Relaxed structures: Gd3AlO6

One point defect at a time was put into Gd3AlO6: Al vacancy; Cu interstitial. The perfect cell has 40 atoms. Its lattice was held, and the atoms relaxed.

A neutral Al vacancy in Gd3AlO6 (Cmc21), 40-atom cell, spin-polarized, relaxed in PBEsol (doubtful):
39
Lattice="8.8919 0 0 -4.446 -5.5722 -5.4018 4.446 5.5722 -5.4018" pbc="T T T"
O 4.446 -0.452 -9.754
O 1.418 -0.209 -9.342
O 7.474 -0.209 -9.342
Gd 8.892 1.201 -8.127
Gd 2.754 -1.22 -7.862
Gd 6.138 -1.22 -7.862
Al 4.446 2.144 -7.666
O 4.446 -2.406 -7.118
O 4.446 0.491 -6.959
O -1.352 -2.677 -6.786
O 1.352 -2.677 -6.786
O 3.112 2.913 -6.761
O 5.78 2.913 -6.761
O 8.892 3.202 -6.733
O 1.422 0.159 -6.621
O 7.47 0.159 -6.621
Gd 0 -1.157 -5.421
Gd 4.446 4.4 -5.426
Gd 2.742 1.196 -5.166
Gd 6.15 1.196 -5.166
Gd -1.758 -4.35 -5.135
Gd 1.758 -4.35 -5.135
Al 8.892 3.443 -4.986
O 7.516 2.67 -4.155
O 10.268 2.67 -4.155
O 0 -3.183 -4.025
O 4.446 -0.245 -3.973
O 4.446 2.461 -4.038
O 1.422 -0.166 -3.946
O 7.47 -0.166 -3.946
O 2.933 -3.044 -3.799
O 5.959 -3.044 -3.799
Gd 8.892 1.181 -2.72
Gd 2.753 -1.226 -2.512
Gd 6.139 -1.226 -2.512
Al 4.446 2.17 -2.294
O 4.446 0.478 -1.703
O 1.426 0.169 -1.236
O 7.466 0.169 -1.236

A neutral Cu interstitial in Gd3AlO6 (Cmc21), 40-atom cell, spin-polarized, relaxed in PBEsol:
41
Lattice="8.8919 0 0 -4.446 -5.5722 -5.4018 4.446 5.5722 -5.4018" pbc="T T T"
O 4.492 -0.502 -9.684
O 1.485 -0.155 -9.342
O 7.529 -0.145 -9.341
Gd 8.945 1.175 -8.122
Gd 2.792 -1.16 -7.868
Gd 6.169 -1.072 -7.885
Al 4.48 2.196 -7.68
O 4.523 0.525 -7.031
O 1.49 -2.668 -6.804
O -1.21 -2.59 -6.806
O 4.505 -2.367 -6.752
O 3.113 2.899 -6.791
O 5.833 2.963 -6.819
O 7.521 0.205 -6.657
O 8.911 3.181 -6.72
O 1.471 0.16 -6.647
Gd 0.032 -1.146 -5.43
Gd 4.506 4.418 -5.415
Gd 1.757 -4.382 -5.175
Gd 2.789 1.158 -5.162
Gd 6.161 1.195 -5.222
Gd -1.632 -4.398 -5.116
Al 4.493 -2.154 -4.995
Al 8.93 3.415 -4.97
O 4.443 -0.488 -4.341
O 3.14 -2.901 -4.109
O 5.851 -2.909 -4.116
O 4.598 2.451 -4.059
O 7.562 2.663 -4.116
O 10.299 2.678 -4.072
O 0.045 -3.176 -4.033
O 7.4 -0.193 -3.975
O 1.335 -0.182 -3.943
Gd 8.687 1.131 -2.751
Gd 2.763 -1.155 -2.531
Gd 6.152 -1.211 -2.449
Cu 2.264 1.669 -2.446
Al 4.615 2.139 -2.311
O 4.64 0.502 -1.553
O 7.488 0.112 -1.225
O 1.436 0.259 -1.247
